Relaxed structures: WMo3S8

One point defect at a time was put into WMo3S8: S vacancy (site 2 of 4); W-on-Mo antisite (site 1 of 3). The perfect cell has 24 atoms. Its lattice was held, and the atoms relaxed.

A neutral S vacancy (site 2 of 4) in WMo3S8 (Pmm2), 24-atom cell, relaxed in PBE+D3(BJ) (VASP):
23
Lattice="6.2989 0 0 -3.1495 0 -5.456 0 12.0948 0" pbc="T T T"
S -1.55 10.543 -4.568
S 1.55 10.543 -4.568
S -1.578 1.569 -4.536
S 1.578 1.569 -4.536
Mo -1.575 6.038 -4.546
Mo 1.575 6.038 -4.546
W 3.149 0.009 -3.629
S 0 4.474 -3.633
S 3.149 4.474 -3.636
S 0 7.605 -3.637
S 3.149 7.603 -3.635
W 0 12.092 -3.601
S 3.149 1.578 -1.833
Mo 0 6.042 -1.817
Mo 3.149 6.037 -1.817
S 0 10.533 -1.819
S 3.149 10.548 -1.786
Mo 1.544 0.01 -0.938
Mo 4.755 0.01 -0.938
S 1.571 4.473 -0.91
S 4.728 4.473 -0.91
S 1.576 7.605 -0.908
S 4.723 7.605 -0.908

A neutral W-on-Mo antisite (site 1 of 3) in WMo3S8 (Pmm2), 24-atom cell, relaxed in PBE+D3(BJ) (VASP):
{"group": "Amm2", "cell": {"a": 12.095, "b": 6.299, "c": 10.912}, "sites": [["Mo", "2a", 0, 0, 0.8333], ["Mo", "2b", 0.5, 0, 0.1667], ["Mo", "2b", 0.5, 0, 0.6667], ["Mo", "4e", 0.5, 0.25, 0.9167], ["S", "4c", 0.13, 0, 0.1667], ["S", "4c", 0.1301, 0, 0.6667], ["S", "4c", 0.3706, 0, 0.8333], ["S", "4c", 0.3706, 0, 0.3333], ["S", "8f", 0.1301, 0.2499, 0.9167], ["S", "8f", 0.3706, 0.25, 0.5833], ["W", "2a", 0, 0, 0.3338], ["W", "4d", 0, 0.2492, 0.5831]]}
